Trigonal Li2HfZrSi2 from first principles

This crystal was built from Mg2HfZrSi2 (P-3m1; itself made from ZrBeSi by substitution) by replacing Mg by In, then replacing In by Li.

We optimised the atoms and lattice with plane-wave PBE in VASP, keeping the symmetry. For comparison we relaxed it with the machine-learned potential PET-OMat-S.

Computing times, on virtual CPUs of a shared server
Method | k-points | One run
PBE (VASP) | 9×9×6 | 72 s on 1 CPU
PET-OMat-S | n/a | under 1 s on 1 CPU
One run is the wall time to compute the 6-atom cell from scratch, at fixed geometry with those k-points, plus any analysis of its bands, orbitals and charges, which differs between methods.

The cell's proportions changed by 24% as it relaxed. The density of states is a broadened average over interpolated bands, and can be 20% or more from the value at the Fermi level itself.

The crystal is trigonal (P-3m1). Its primitive cell in extended XYZ format, in Å:
6
Lattice="4.1934 0 0 -2.0967 3.6316 0 0 0 6.267" pbc="T T T"
Li 2.097 1.211 4.731
Li 0 2.421 1.536
Si 2.097 1.211 1.531
Si 0 2.421 4.736
Zr 0 0 3.134
Hf 0 0 0

Property | Method and value
Formation energy (eV/atom) | PBE gives −0.501, PET-OMat-S gives −0.492
Volume per atom (Å³) | PBE gives 15.91, PET-OMat-S gives 15.85
Bulk modulus (GPa) | PET-OMat-S gives 99
Density of states at E_F (states/eV per atom) | PBE gives 0.39

It has no band gap in PBE, and the states at the Fermi level are mainly Zr d and Hf d.

At 0 K, PET-OMat-S finds it unstable, with imaginary vibration in a supercell of 48 atoms (down to 34i cm⁻¹).